Relaxed structures from a DFT study of interstitial W in ZrO2 (P42/nmc)

They can include metastable forms and reference structures, such as a clean host or a free molecule. Learned potentials proposed many of the starting structures, and made any amorphous part.

A periodic cell (O40WZr20, charge +4), relaxed in r2SCAN:
61
Lattice="3.6008 7.2017 -5.2272 3.6008 7.2017 5.2272 7.2017 -3.6008 -5.2272" pbc="T T T"
O 9.889 2.719 -7.986
O 8.078 4.5 -7.633
Zr 6.298 4.469 -6.544
Zr 9.863 4.503 -6.53
O 6.306 2.677 -5.447
O 9.902 2.722 -5.444
O 9.937 6.274 -5.425
O 6.319 6.653 -5.443
O 13.522 9.827 -5.448
O 8.121 0.911 -5.088
O 4.633 4.492 -5.076
O 8.088 4.485 -5.089
O 11.625 8.147 -5.005
O 8.254 8.109 -4.776
Zr 7.941 -0.766 -3.913
Zr 4.595 2.73 -3.934
Zr 8.104 2.697 -3.95
Zr 4.365 6.14 -3.933
Zr 8.268 6.163 -3.913
Zr 11.676 6.391 -3.92
W 6.306 8.101 -3.926
Zr 11.704 9.9 -3.9
Zr 8.239 10.064 -3.936
O 6.313 6.152 -3.074
O 6.294 10.048 -3.073
O 2.71 2.694 -2.89
O 6.294 -1.034 -2.774
O 9.858 2.619 -2.844
O 6.348 2.778 -2.846
O 9.916 6.43 -2.773
O 9.917 9.884 -2.762
O 4.61 0.91 -2.425
O 8.028 0.884 -2.4
O 4.475 4.47 -2.426
O 8.181 4.515 -2.402
O 4.858 8.088 -2.417
O 7.755 8.111 -2.41
O 11.727 8.105 -2.404
O 8.131 11.734 -2.425
Zr 2.703 0.901 -1.742
Zr 6.327 4.487 -1.397
Zr 6.281 11.717 -1.394
Zr 2.705 4.531 -1.316
Zr 9.933 8.098 -1.307
Zr 6.316 0.924 -1.228
Zr 9.893 4.478 -1.228
Zr 6.303 8.103 -0.887
O 2.699 2.349 -0.216
O 6.289 2.776 -0.222
O 6.317 6.195 -0.202
O 9.873 6.328 -0.196
O 6.293 10.009 -0.201
O 4.373 4.511 0.151
O 8.182 4.454 0.221
O 4.509 8.108 0.263
O 8.097 8.094 0.264
O 0.759 0.89 0.443
Zr 8.133 6.209 1.309
Zr 4.411 6.272 1.295
O 6.295 6.306 2.337
O 4.397 8.091 2.801

A periodic cell (O40WZr20, charge +2), relaxed in r2SCAN:
61
Lattice="3.6008 7.2017 -5.2272 3.6008 7.2017 5.2272 7.2017 -3.6008 -5.2272" pbc="T T T"
O 9.859 2.708 -8.043
O 8.09 4.529 -7.603
Zr 9.918 4.488 -6.585
Zr 6.316 4.515 -6.491
O 6.277 2.685 -5.476
O 9.934 2.712 -5.477
O 9.908 6.272 -5.453
O 13.521 9.865 -5.462
O 6.314 6.384 -5.368
O 8.111 0.942 -5.035
O 4.529 4.46 -5.038
O 8.1 4.454 -5.037
O 8.128 8.103 -5
O 11.659 8.118 -4.994
Zr 7.969 -0.783 -3.925
Zr 4.539 2.674 -3.929
Zr 8.105 2.699 -3.924
Zr 4.382 6.166 -3.924
Zr 8.242 6.177 -3.927
Zr 11.73 6.336 -3.922
W 6.303 8.102 -3.926
Zr 11.704 9.901 -3.927
Zr 8.225 10.036 -3.925
O 6.32 2.746 -2.857
O 9.888 2.652 -2.857
O 6.307 6.276 -2.852
O 6.261 -0.926 -2.813
O 2.71 2.673 -2.826
O 9.946 6.325 -2.812
O 6.3 9.924 -2.846
O 9.948 9.893 -2.815
O 4.586 8.095 -2.486
O 8.019 8.107 -2.483
O 4.545 0.921 -2.429
O 8.065 0.883 -2.389
O 4.475 4.5 -2.4
O 8.143 4.516 -2.389
O 11.72 8.073 -2.374
O 8.134 11.703 -2.399
Zr 2.701 0.899 -1.48
Zr 9.889 8.111 -1.362
Zr 6.292 0.898 -1.277
Zr 2.692 4.485 -1.265
Zr 6.302 4.513 -1.345
Zr 9.915 4.504 -1.281
Zr 6.306 11.694 -1.344
Zr 6.302 8.104 -1.144
O 6.288 2.74 -0.235
O 6.324 6.261 -0.196
O 9.903 6.33 -0.223
O 6.283 9.944 -0.193
O 2.699 2.617 -0.139
O 0.881 0.895 0.222
O 4.479 4.541 0.19
O 8.149 4.484 0.232
O 4.528 8.109 0.202
O 8.078 8.095 0.203
Zr 4.467 6.328 1.296
Zr 8.075 6.265 1.305
O 6.295 6.326 2.4
O 4.462 8.081 2.796

A periodic cell (O40WZr20, charge +6), relaxed in r2SCAN:
61
Lattice="3.6008 7.2017 -5.2272 3.6008 7.2017 5.2272 7.2017 -3.6008 -5.2272" pbc="T T T"
O 9.802 2.639 -7.948
O 8.092 4.504 -7.64
Zr 9.95 4.457 -6.557
Zr 6.297 4.56 -6.522
O 6.118 6.502 -5.564
O 6.266 2.713 -5.432
O 9.909 2.689 -5.413
O 9.887 6.326 -5.415
O 13.567 9.899 -5.379
O 8.056 0.99 -5.139
O 4.482 4.407 -5.067
O 8.081 4.5 -5.093
O 11.7 8.164 -5.086
O 7.866 8.077 -4.811
O 4.463 8.062 -4.677
Zr 7.866 -0.645 -4.026
Zr 8.11 2.746 -3.988
Zr 11.749 6.391 -3.961
W 6.179 8.004 -3.959
Zr 4.643 2.637 -3.916
Zr 4.221 5.975 -3.87
Zr 8.396 6.116 -3.904
Zr 11.665 9.871 -3.867
Zr 8.274 10.086 -3.887
O 6.313 6.305 -3.188
O 6.239 9.681 -3.1
O 2.744 2.684 -2.927
O 6.312 -0.998 -2.789
O 6.391 2.679 -2.78
O 9.82 2.697 -2.776
O 9.98 6.287 -2.764
O 9.912 9.884 -2.749
O 8.148 0.791 -2.495
O 4.612 0.878 -2.412
O 4.512 4.476 -2.41
O 8.08 4.582 -2.437
O 7.932 8.023 -2.378
O 11.676 8.046 -2.446
O 8.05 11.648 -2.436
O 4.704 7.855 -2.307
Zr 2.723 0.89 -1.714
Zr 6.417 0.855 -1.377
Zr 2.644 4.445 -1.295
Zr 6.284 4.378 -1.257
Zr 9.843 4.483 -1.342
Zr 9.843 8.12 -1.338
Zr 6.301 11.775 -1.271
Zr 6.31 8.068 -0.954
O 2.485 2.487 -0.302
O 6.222 9.951 -0.281
O 6.166 2.614 -0.161
O 6.309 6.179 -0.243
O 9.891 6.274 -0.2
O 8.078 4.385 0.169
O 4.413 4.475 0.17
O 4.488 8.104 0.274
O 8.099 8.055 0.266
Zr 8.091 6.15 1.291
Zr 4.382 6.301 1.308
O 6.279 6.268 2.309
O 4.432 8.032 2.838

A periodic cell (O40WZr20, charge +3, atomic moments summing to 0.9 μB), relaxed in r2SCAN:
61
Lattice="3.6008 7.2017 -5.2272 3.6008 7.2017 5.2272 7.2017 -3.6008 -5.2272" pbc="T T T"
O 9.871 2.719 -8.034
O 8.086 4.522 -7.611
Zr 9.919 4.488 -6.584
Zr 6.315 4.518 -6.494
O 6.284 2.683 -5.468
O 9.927 2.717 -5.469
O 13.528 9.858 -5.455
O 9.916 6.271 -5.445
O 6.315 6.447 -5.411
O 8.122 0.932 -5.045
O 4.56 4.47 -5.044
O 8.087 4.467 -5.046
O 11.649 8.13 -5.003
O 8.138 8.106 -4.937
Zr 7.956 -0.772 -3.926
Zr 4.563 2.692 -3.928
Zr 8.104 2.699 -3.941
Zr 4.373 6.153 -3.925
Zr 8.252 6.17 -3.927
Zr 11.711 6.359 -3.924
W 6.304 8.101 -3.926
Zr 11.704 9.901 -3.911
Zr 8.235 10.049 -3.925
O 2.71 2.668 -2.856
O 6.309 6.266 -2.914
O 6.298 9.935 -2.912
O 6.273 -0.958 -2.807
O 9.874 2.643 -2.848
O 6.333 2.756 -2.848
O 9.934 6.358 -2.807
O 9.937 9.882 -2.806
O 4.566 0.919 -2.421
O 8.059 0.878 -2.395
O 4.474 4.49 -2.407
O 8.149 4.523 -2.395
O 4.65 8.092 -2.442
O 7.957 8.111 -2.441
O 11.724 8.081 -2.383
O 8.134 11.713 -2.407
Zr 2.702 0.899 -1.589
Zr 6.304 4.493 -1.358
Zr 9.888 8.113 -1.358
Zr 6.304 11.712 -1.358
Zr 6.312 0.9 -1.264
Zr 2.692 4.483 -1.266
Zr 9.897 4.501 -1.265
Zr 6.303 8.102 -1.035
O 2.695 2.553 -0.183
O 6.282 2.745 -0.229
O 6.324 6.239 -0.204
O 9.895 6.331 -0.217
O 6.284 9.965 -0.203
O 4.447 4.53 0.183
O 8.16 4.471 0.224
O 4.534 8.108 0.232
O 8.073 8.094 0.232
O 0.87 0.893 0.288
Zr 8.096 6.241 1.302
Zr 4.443 6.307 1.3
O 6.295 6.332 2.37
O 4.441 8.082 2.806

A periodic cell (O40WZr20, charge +5, atomic moments summing to 0.9 μB), relaxed in r2SCAN:
61
Lattice="3.6008 7.2017 -5.2272 3.6008 7.2017 5.2272 7.2017 -3.6008 -5.2272" pbc="T T T"
O 9.885 2.712 -7.977
O 8.078 4.493 -7.643
Zr 6.301 4.458 -6.547
Zr 9.856 4.5 -6.529
O 6.312 2.677 -5.435
O 9.895 2.722 -5.434
O 9.914 6.286 -5.413
O 6.321 6.659 -5.437
O 13.538 9.834 -5.434
O 8.114 0.916 -5.098
O 4.623 4.474 -5.091
O 8.094 4.481 -5.1
O 11.634 8.152 -5.027
O 8.217 8.115 -4.745
Zr 7.891 -0.732 -3.911
Zr 4.603 2.705 -3.93
Zr 8.103 2.697 -3.948
Zr 4.331 6.09 -3.936
Zr 8.318 6.129 -3.912
Zr 11.7 6.401 -3.922
W 6.306 8.1 -3.928
Zr 11.704 9.901 -3.902
Zr 8.274 10.115 -3.938
O 6.319 6.191 -3.105
O 6.289 10.009 -3.105
O 2.72 2.704 -2.885
O 6.276 -1.023 -2.758
O 9.853 2.629 -2.823
O 6.353 2.769 -2.824
O 9.933 6.42 -2.758
O 9.921 9.89 -2.751
O 4.605 0.912 -2.426
O 8.035 0.868 -2.416
O 4.488 4.492 -2.437
O 8.174 4.531 -2.417
O 4.864 8.088 -2.421
O 7.747 8.112 -2.415
O 11.729 8.11 -2.415
O 8.118 11.712 -2.437
Zr 2.702 0.901 -1.735
Zr 6.327 4.49 -1.386
Zr 6.28 11.714 -1.384
Zr 2.703 4.542 -1.319
Zr 9.947 8.1 -1.304
Zr 6.314 0.923 -1.239
Zr 9.893 4.478 -1.238
Zr 6.304 8.102 -0.892
O 2.699 2.343 -0.21
O 6.273 2.769 -0.207
O 6.318 6.199 -0.2
O 9.895 6.315 -0.185
O 6.292 10.005 -0.2
O 4.385 4.529 0.135
O 8.173 4.45 0.2
O 4.498 8.119 0.257
O 8.108 8.084 0.258
O 0.798 0.885 0.474
Zr 8.108 6.2 1.306
Zr 4.402 6.297 1.297
O 6.284 6.296 2.344
O 4.4 8.09 2.801

A periodic cell (O40WZr20, charge +6), relaxed in r2SCAN:
61
Lattice="3.6008 7.2017 -5.2272 3.6008 7.2017 5.2272 7.2017 -3.6008 -5.2272" pbc="T T T"
O 9.894 2.633 -8
O 8.2 4.548 -7.729
Zr 9.919 4.487 -6.557
Zr 6.585 4.75 -6.591
O 6.418 2.679 -5.539
O 9.907 6.201 -5.362
O 6.269 6.3 -5.368
O 13.595 9.812 -5.371
O 9.933 2.767 -5.349
O 8.059 4.46 -5.08
O 8.139 0.868 -5.031
O 11.728 8.031 -5.036
O 4.635 4.181 -4.778
O 8.176 8.019 -4.797
Zr 8.081 9.886 -4.036
Zr 8.093 -0.945 -3.878
Zr 4.483 6.214 -3.888
Zr 8.103 6.172 -3.93
Zr 11.633 6.277 -3.86
Zr 11.681 9.863 -3.859
Zr 8.157 2.669 -3.838
Zr 4.502 2.668 -3.263
O 6.261 9.869 -2.864
O 6.329 -0.889 -2.765
O 9.953 2.521 -2.779
O 2.593 2.569 -2.758
O 6.356 6.308 -2.775
O 9.878 6.413 -2.778
O 6.409 2.738 -2.662
O 9.891 9.878 -2.736
O 4.432 7.994 -2.499
O 8.002 0.899 -2.442
O 8.211 4.462 -2.43
O 11.828 8.043 -2.442
O 4.475 0.838 -2.176
O 4.547 4.518 -2.201
O 8.121 8.351 -2.024
O 8.112 11.404 -2.038
Zr 6.084 7.905 -1.389
Zr 10.234 7.848 -1.304
Zr 6.03 11.786 -1.347
Zr 6.28 0.806 -1.161
Zr 2.544 0.914 -1.248
Zr 9.912 4.403 -1.194
Zr 6.464 4.463 -1.205
Zr 2.751 4.595 -1.176
W 8.278 9.881 -0.933
O 6.475 9.858 -0.369
O 2.817 2.696 -0.236
O 6.439 6.331 -0.153
O 6.287 2.668 -0.134
O 9.865 6.234 -0.146
O 4.604 8.136 0.13
O 0.904 0.877 0.204
O 8.132 4.44 0.222
O 4.532 4.565 0.392
O 8.295 8.363 0.463
Zr 8.166 6.328 1.319
Zr 4.524 6.413 1.277
O 6.278 6.262 2.443
O 4.396 8.065 2.786

A periodic cell (O40WZr20, charge +6), relaxed in r2SCAN:
61
Lattice="3.6008 7.2017 -5.2272 3.6008 7.2017 5.2272 7.2017 -3.6008 -5.2272" pbc="T T T"
O 9.958 2.535 -8.079
O 8.223 4.47 -7.756
Zr 6.482 4.445 -6.529
Zr 9.926 4.459 -6.52
O 6.255 2.645 -5.497
O 9.977 2.657 -5.456
O 6.405 6.296 -5.465
O 9.874 6.268 -5.46
O 13.544 9.949 -5.435
O 8.117 0.839 -5.115
O 8.133 4.453 -5.11
O 11.718 8.095 -5.115
O 4.496 4.537 -4.875
O 8.174 8.356 -4.828
Zr 4.525 2.664 -4.103
Zr 8.123 2.675 -3.96
Zr 8.174 6.326 -3.98
Zr 11.737 6.264 -3.955
Zr 4.539 6.394 -4.029
Zr 8.059 -0.929 -3.921
Zr 11.785 9.864 -3.932
Zr 8.116 9.863 -3.303
O 6.278 -0.793 -2.858
O 9.907 2.607 -2.85
O 2.698 2.654 -2.877
O 6.352 2.747 -2.905
O 6.294 6.229 -2.875
O 9.947 6.331 -2.856
O 6.202 9.812 -2.76
O 10.034 9.944 -2.787
O 8.245 4.55 -2.601
O 8.206 0.853 -2.521
O 4.428 8.065 -2.516
O 11.617 8.101 -2.524
O 8.077 8.023 -2.252
O 8.163 11.705 -2.239
O 4.54 1.174 -2.1
O 4.508 4.197 -2.081
Zr 2.464 0.655 -1.472
Zr 6.602 4.666 -1.5
Zr 6.603 0.693 -1.392
Zr 9.934 4.465 -1.399
Zr 2.415 4.635 -1.405
Zr 9.892 7.971 -1.256
Zr 6.168 8.083 -1.28
Zr 6.343 11.759 -1.253
W 4.513 2.685 -0.962
O 2.745 2.641 -0.396
O 6.289 2.694 -0.414
O 6.229 6.22 -0.241
O 9.902 6.188 -0.208
O 6.366 9.883 -0.249
O 8.063 4.418 0.038
O 0.986 0.911 0.051
O 4.511 8.073 0.135
O 8.113 7.993 0.337
O 4.461 4.171 0.419
Zr 8.103 6.137 1.188
Zr 4.48 6.205 1.25
O 6.361 6.301 2.358
O 4.431 7.994 2.64

A periodic cell (O96WZr48, charge +4), relaxed in r2SCAN:
145
Lattice="0 -7.2017 10.4544 7.2017 -10.8025 0 7.2017 10.8025 0" pbc="T T T"
O 8.181 -6.266 0.195
O 4.424 -2.739 0.183
O 4.414 4.541 0.196
O 8.195 8.064 0.185
O 4.506 -6.327 0.254
O 8.095 -2.679 0.273
O 11.706 -2.681 0.271
O 8.063 0.903 0.261
O 11.74 0.896 0.261
O 8.102 4.478 0.252
O 7.965 -9.906 0.469
O 4.644 0.905 0.474
Zr 7.957 -7.942 1.307
Zr 4.506 -4.543 1.295
Zr 8.101 -4.46 1.302
Zr 11.702 -4.46 1.308
Zr 0.753 -1.067 1.299
Zr 4.647 -1.064 1.3
Zr 8.121 -0.892 1.322
Zr 11.68 -0.896 1.324
W 2.703 0.899 1.312
Zr 8.121 2.694 1.322
Zr 11.685 2.691 1.322
Zr 4.648 2.866 1.304
Zr 8.101 6.261 1.298
O 9.905 -7.965 2.154
O 2.699 -1.04 2.15
O 2.704 -4.485 2.337
O 6.302 6.298 2.35
O 6.282 -8.187 2.422
O 6.303 -4.505 2.352
O 9.9 -4.515 2.363
O 9.901 -0.911 2.376
O 6.322 -0.817 2.421
O 13.482 -0.829 2.423
O 6.323 2.632 2.424
O 9.902 2.706 2.361
O 8.455 -9.905 2.848
O 0.87 -2.701 2.85
O 4.534 -2.694 2.85
O 4.149 0.897 2.85
O 4.508 -6.312 2.859
O 8.071 -6.314 2.868
O 8.096 -2.694 2.87
O 11.706 -2.699 2.871
O 8.12 0.902 2.877
O 11.684 0.897 2.878
O 4.53 4.498 2.868
O 8.1 4.499 2.859
Zr 2.703 -6.328 3.925
Zr 6.283 -6.291 3.947
Zr 9.9 -6.233 3.903
Zr 2.703 -2.767 3.892
Zr 6.311 -2.705 3.945
Zr 9.9 -2.674 3.918
Zr 13.493 -2.704 3.945
Zr 9.901 0.901 3.916
Zr 6.322 4.51 3.946
Zr 6.253 -9.907 3.954
Zr 6.346 0.892 3.953
Zr 2.701 0.9 4.346
O 2.699 -4.509 4.934
O 6.342 -11.705 4.992
O 6.325 -8.099 4.997
O 9.903 -8.008 5.028
O 6.29 -4.501 4.979
O 9.9 -4.481 4.967
O 13.515 -4.501 4.981
O 2.706 -0.988 5.038
O 6.26 -0.902 4.99
O 9.903 -0.882 4.997
O 6.281 2.704 4.995
O 9.902 2.668 4.968
O 4.584 -9.913 5.44
O 8.019 0.888 5.439
O 8.112 -9.899 5.535
O 4.495 -6.312 5.473
O 8.085 -6.269 5.493
O 11.719 -6.27 5.491
O 0.883 -2.718 5.463
O 4.52 -2.722 5.464
O 8.094 -2.689 5.478
O 11.709 -2.69 5.479
O 4.493 0.904 5.534
O 8.108 4.491 5.472
Zr 4.558 -8.126 6.508
Zr 0.841 -4.49 6.503
Zr 4.565 -4.495 6.506
Zr 8.116 -4.48 6.536
Zr 11.691 -4.48 6.536
Zr 8.105 -0.9 6.533
Zr 11.701 -0.903 6.532
Zr 8.038 2.681 6.506
Zr 8.08 -11.759 6.567
Zr 8.097 -8.041 6.569
Zr 11.709 -8.043 6.568
Zr 4.519 -0.962 6.565
O 2.699 -8.09 7.538
O 2.701 -4.506 7.534
O 9.901 -11.783 7.623
O 6.288 -11.714 7.596
O 6.323 -8.118 7.608
O 9.903 -8.106 7.613
O 6.338 -4.468 7.595
O 9.903 -4.517 7.597
O 13.469 -4.47 7.594
O 6.316 -0.912 7.595
O 9.903 -0.81 7.596
O 6.277 2.68 7.608
O 0.806 -6.303 8.045
O 4.593 -6.294 8.048
O 8.091 -13.521 8.075
O 4.508 -9.871 8.06
O 8.114 -9.943 8.115
O 8.1 -6.314 8.114
O 11.704 -6.314 8.112
O 4.513 -2.715 8.076
O 8.135 -2.666 8.087
O 11.675 -2.666 8.087
O 4.486 0.857 8.116
O 8.096 0.928 8.06
Zr 2.699 -6.298 8.728
Zr 6.277 -13.49 9.119
Zr 2.7 -9.986 9.096
Zr 6.315 -9.922 9.118
Zr 6.333 -2.683 9.116
Zr 2.702 -2.609 9.113
Zr 6.284 0.879 9.114
Zr 9.9 -9.872 9.16
Zr 6.348 -6.3 9.189
Zr 9.902 -6.309 9.156
Zr 13.455 -6.309 9.189
Zr 9.905 -2.74 9.165
O 6.317 -15.274 10.212
O 6.301 -11.706 10.202
O 9.898 -11.661 10.196
O 6.288 -8.135 10.214
O 9.899 -8.08 10.235
O 13.521 -8.142 10.215
O 2.71 -7.745 10.229
O 2.701 -4.856 10.232
O 6.285 -4.463 10.212
O 9.907 -4.529 10.223
O 6.306 -0.902 10.201
O 9.908 -0.943 10.17

A periodic cell (O96WZr48, charge +2), relaxed in r2SCAN:
145
Lattice="0 -7.2017 10.4544 7.2017 -10.8025 0 7.2017 10.8025 0" pbc="T T T"
O 8.124 -6.251 0.226
O 4.48 -2.751 0.224
O 4.481 4.552 0.226
O 8.125 8.053 0.225
O 4.505 -6.316 0.26
O 8.102 -2.684 0.257
O 11.704 -2.684 0.258
O 0.88 0.901 0.258
O 4.524 0.902 0.258
O 8.085 0.901 0.257
O 11.721 0.901 0.257
O 8.101 4.487 0.26
Zr 7.974 -7.966 1.307
Zr 4.502 -4.541 1.311
Zr 8.104 -4.459 1.309
Zr 11.702 -4.459 1.309
Zr 0.773 -1.034 1.305
Zr 4.63 -1.035 1.305
Zr 8.133 -0.89 1.301
Zr 11.673 -0.89 1.302
W 2.702 0.9 1.305
Zr 8.132 2.693 1.305
Zr 11.674 2.693 1.305
Zr 4.63 2.837 1.307
Zr 8.104 6.263 1.31
O 6.303 -4.501 2.347
O 6.302 6.302 2.346
O 6.251 -8.113 2.388
O 9.904 -8.082 2.356
O 2.702 -4.468 2.353
O 9.903 -4.53 2.352
O 2.701 -0.922 2.356
O 6.354 -0.887 2.385
O 9.903 -0.906 2.363
O 13.451 -0.887 2.386
O 6.354 2.69 2.388
O 9.903 2.707 2.362
O 8.181 -9.903 2.781
O 4.424 0.899 2.781
O 4.49 -6.28 2.872
O 8.082 -6.322 2.868
O 0.88 -2.679 2.866
O 4.523 -2.679 2.864
O 8.114 -2.721 2.875
O 11.693 -2.721 2.875
O 8.115 0.9 2.88
O 11.691 0.901 2.88
O 4.523 4.481 2.868
O 8.115 4.522 2.872
Zr 6.3 -9.903 3.905
Zr 2.701 -6.301 3.933
Zr 6.28 -6.298 3.937
Zr 9.903 -6.286 3.917
Zr 2.702 -2.715 3.918
Zr 6.319 -2.7 3.939
Zr 9.903 -2.7 3.926
Zr 13.487 -2.7 3.94
Zr 6.305 0.899 3.905
Zr 9.903 0.904 3.932
Zr 6.325 4.504 3.938
Zr 2.702 0.903 4.087
O 6.325 -11.693 4.961
O 6.317 -8.109 4.968
O 9.903 -8.063 5.009
O 2.702 -4.497 4.97
O 6.296 -4.5 4.974
O 9.903 -4.499 4.963
O 13.511 -4.5 4.974
O 2.701 -0.935 5.014
O 6.279 -0.891 4.961
O 9.904 -0.897 4.977
O 6.288 2.693 4.968
O 9.903 2.695 4.979
O 4.529 -9.904 5.476
O 8.126 -9.901 5.47
O 4.508 -6.305 5.476
O 8.097 -6.288 5.489
O 11.71 -6.288 5.489
O 0.895 -2.708 5.483
O 4.508 -2.708 5.482
O 8.093 -2.693 5.487
O 11.713 -2.694 5.488
O 4.479 0.901 5.47
O 8.077 0.898 5.476
O 8.097 4.497 5.477
Zr 8.107 -11.72 6.54
Zr 4.521 -8.109 6.526
Zr 8.105 -8.085 6.538
Zr 11.702 -8.085 6.538
Zr 0.882 -4.499 6.529
Zr 4.521 -4.499 6.529
Zr 8.105 -4.493 6.535
Zr 11.701 -4.494 6.535
Zr 4.498 -0.918 6.54
Zr 8.108 -0.893 6.534
Zr 11.699 -0.893 6.534
Zr 8.084 2.693 6.526
O 6.3 -11.705 7.576
O 9.903 -11.727 7.602
O 2.702 -8.081 7.594
O 6.313 -8.105 7.584
O 9.903 -8.097 7.593
O 2.702 -4.517 7.596
O 6.315 -4.492 7.586
O 9.903 -4.512 7.58
O 13.492 -4.491 7.586
O 6.305 -0.902 7.576
O 9.903 -0.865 7.587
O 6.292 2.697 7.584
O 8.108 -13.514 8.097
O 4.496 -9.882 8.095
O 8.108 -9.913 8.089
O 0.866 -6.298 8.057
O 4.536 -6.298 8.057
O 8.096 -6.307 8.107
O 11.71 -6.308 8.108
O 4.497 -2.712 8.097
O 8.114 -2.69 8.098
O 11.693 -2.69 8.098
O 4.497 0.889 8.09
O 8.109 0.921 8.096
Zr 2.701 -6.3 8.981
Zr 6.297 -13.485 9.126
Zr 6.306 -9.918 9.122
Zr 9.903 -9.899 9.139
Zr 6.306 -6.301 9.149
Zr 9.903 -6.305 9.141
Zr 13.5 -6.301 9.149
Zr 6.308 -2.682 9.126
Zr 9.903 -2.704 9.146
Zr 6.299 0.885 9.122
Zr 2.702 -9.91 9.164
Zr 2.701 -2.687 9.167
O 6.323 -15.285 10.205
O 6.303 -11.701 10.184
O 9.903 -11.683 10.189
O 6.282 -8.12 10.203
O 9.903 -8.093 10.205
O 13.524 -8.12 10.203
O 6.283 -4.482 10.204
O 9.904 -4.51 10.201
O 6.303 -0.898 10.183
O 9.903 -0.918 10.184
O 2.702 -8.02 10.284
O 2.702 -4.58 10.287

A periodic cell (O96WZr48, charge +6), relaxed in r2SCAN:
145
Lattice="0 -7.2017 10.4544 7.2017 -10.8025 0 7.2017 10.8025 0" pbc="T T T"
O 8.015 -6.016 0.13
O 8.022 7.831 0.139
O 8.086 0.907 0.211
O 11.79 0.904 0.231
O 8.04 4.402 0.231
O 4.538 -6.321 0.252
O 11.748 -2.677 0.269
O 4.224 -2.611 0.265
O 8.017 -2.595 0.257
O 4.205 4.419 0.281
O 4.082 0.899 0.421
O 7.776 -9.899 0.711
Zr 7.855 -7.651 1.204
Zr 0.637 -1.345 1.223
Zr 4.505 -4.508 1.257
Zr 11.705 -4.487 1.262
Zr 11.708 -0.886 1.299
Zr 8.21 -0.837 1.344
W 2.329 0.89 1.28
Zr 8.21 2.647 1.349
Zr 11.721 2.696 1.308
Zr 8.147 -4.309 1.369
Zr 4.727 -1.01 1.376
Zr 4.715 2.811 1.381
Zr 8.14 6.116 1.361
O 9.832 -8.227 2.089
O 2.65 -0.807 2.064
O 6.31 -4.401 2.336
O 6.307 6.188 2.343
O 6.299 -8.092 2.406
O 2.726 -4.485 2.386
O 9.932 -4.519 2.403
O 6.422 -0.864 2.419
O 9.966 -0.898 2.398
O 13.474 -0.923 2.411
O 6.416 2.667 2.415
O 9.968 2.7 2.387
O 8.13 -6.285 2.813
O 0.921 -2.717 2.815
O 4.546 -6.263 2.856
O 11.741 -2.752 2.863
O 8.171 -2.676 2.879
O 4.5 -2.55 2.877
O 4.443 0.898 2.892
O 8.185 0.906 2.86
O 11.767 0.907 2.866
O 4.495 4.338 2.89
O 8.17 4.475 2.869
O 8.37 -9.955 3.003
Zr 6.368 -9.9 3.914
Zr 2.767 -6.338 3.941
Zr 9.969 -2.635 3.927
Zr 9.986 0.918 3.937
Zr 6.308 -6.3 3.955
Zr 9.924 -6.157 3.986
Zr 2.72 -2.829 3.978
Zr 6.34 -2.697 3.956
Zr 13.505 -2.679 3.963
Zr 6.375 0.905 3.96
Zr 6.351 4.521 3.953
Zr 2.828 0.897 4.284
O 6.438 -11.68 4.972
O 6.425 -8.112 4.98
O 9.97 -8.013 4.973
O 2.779 -4.55 4.996
O 6.354 -4.501 4.977
O 13.557 -4.486 4.984
O 9.947 -4.416 5.015
O 2.791 -0.988 4.993
O 6.29 -0.888 4.995
O 9.958 -0.866 5.014
O 6.294 2.71 5.001
O 9.974 2.683 4.99
O 4.623 -9.9 5.448
O 0.965 -2.733 5.444
O 8.086 0.914 5.443
O 4.592 -6.327 5.467
O 8.179 -6.252 5.453
O 11.735 -6.228 5.479
O 4.571 -2.747 5.476
O 8.113 -2.659 5.472
O 11.792 -2.646 5.465
O 8.118 4.492 5.47
O 8.255 -9.903 5.568
O 4.535 0.905 5.567
Zr 8.122 -11.752 6.541
Zr 4.574 -8.129 6.517
Zr 8.168 -8.056 6.523
Zr 11.744 -8.026 6.54
Zr 0.859 -4.504 6.541
Zr 4.583 -4.514 6.52
Zr 8.169 -4.447 6.518
Zr 11.728 -4.442 6.538
Zr 8.124 -0.867 6.523
Zr 11.713 -0.865 6.547
Zr 8.061 2.694 6.536
Zr 4.543 -0.961 6.56
O 9.923 -11.795 7.616
O 6.328 -11.687 7.578
O 2.733 -8.062 7.556
O 6.383 -8.09 7.595
O 9.955 -8.101 7.604
O 2.736 -4.529 7.559
O 6.387 -4.501 7.6
O 9.947 -4.501 7.614
O 13.48 -4.46 7.604
O 6.347 -0.931 7.599
O 9.915 -0.792 7.61
O 6.286 2.694 7.615
O 8.098 -13.53 8.055
O 8.14 -9.921 8.125
O 4.514 -9.848 8.08
O 0.831 -6.289 8.052
O 4.622 -6.296 8.06
O 8.184 -6.307 8.054
O 11.735 -6.298 8.086
O 4.524 -2.74 8.096
O 8.156 -2.689 8.082
O 11.678 -2.631 8.061
O 4.494 0.823 8.102
O 8.097 0.943 8.057
Zr 2.742 -6.292 8.776
Zr 6.274 -13.385 9.086
Zr 2.699 -9.982 9.101
Zr 9.936 -9.857 9.139
Zr 6.343 -9.839 9.1
Zr 6.441 -6.295 9.056
Zr 9.959 -6.298 9.14
Zr 13.47 -6.301 9.143
Zr 6.352 -2.754 9.097
Zr 2.704 -2.602 9.102
Zr 6.275 0.79 9.094
Zr 9.932 -2.745 9.153
O 6.091 -11.576 10.147
O 6.357 -15.23 10.188
O 9.914 -11.617 10.216
O 13.556 -8.166 10.195
O 9.934 -8.074 10.242
O 6.119 -8.013 10.223
O 2.19 -7.798 10.157
O 2.198 -4.789 10.166
O 6.112 -4.574 10.224
O 9.939 -4.526 10.241
O 6.107 -1.029 10.166
O 9.915 -0.973 10.202
